Computed properties of HfSc3Zn8 (P3m1)

HfSc3Zn8 was built from HfZr3Zn8 (P3m1) by replacing Zr by Sc.

The geometry is from PBEsol (VASP, 500 eV cutoff) under symmetry constraints. Single-point runs followed with r2SCAN (GPAW). Values from the machine-learned potential MACE-MPA-0 follow a separate relaxation.

Computing times, on virtual CPUs of a shared Intel Xeon server
Method | k-points | One run
PBEsol (VASP) | 8×8×4 | not given
r2SCAN (GPAW) | 8×8×4 | 38 min on 8 CPUs
MACE-MPA-0 | n/a | under 1 s on 1 CPU
One run is the wall time to compute the 12-atom cell from scratch, at fixed geometry with those k-points, plus any analysis of its bands, orbitals and charges, which differs between methods.

The density of states is a broadened average over interpolated bands, and can be 20% or more from the value at the Fermi level itself.

The crystal is trigonal (P3m1). Its primitive cell in POSCAR format:
HfSc3Zn8
1.0
5.1857 0 0
-2.5928 4.4909 0
0 0 8.2921
Zn Sc Hf
8 3 1
Direct
0.6667 0.3333 0.4353
0.6667 0.3333 0.9345
0.4958 0.5042 0.1819
0.4958 0.9917 0.1819
0.0083 0.5042 0.1819
0.8382 0.1618 0.6851
0.8382 0.6763 0.6851
0.3237 0.1618 0.6851
0 0 0.3695
0.3333 0.6667 0.4946
0.3333 0.6667 0.8742
0 0 0.9954

At 0 K, MACE-MPA-0 finds no imaginary vibration in a supercell of 48 atoms.

Formation energy (eV/atom): PBEsol gives −0.319, MACE-MPA-0 gives −0.300
Volume per atom (Å³): PBEsol gives 16.09, MACE-MPA-0 gives 16.66
Bulk modulus (GPa): MACE-MPA-0 gives 85
Density of states within 0.4 eV of E_F (states/eV per atom): PBEsol gives 0.85, r2SCAN gives 0.75

It has no band gap in PBEsol.